Relaxed structures: PbHfO3

In PbHfO3, every Hf atom was replaced by Zr or Sn. Each began in the structure of PbHfO3, and the atoms and the lattice relaxed within its symmetry.

PbSnO3 (P4mm), unstable to distortion according to a learned potential, relaxed in PBE (GPAW) (doubtful):
{"group": "P4mm", "cell": {"a": 4.12, "c": 4.174}, "sites": [["O", "1b", 0.5, 0.5, 0.0363], ["O", "2c", 0, 0.5, 0.4924], ["Pb", "1a", 0, 0, 0.1172], ["Sn", "1b", 0.5, 0.5, 0.5519]]}
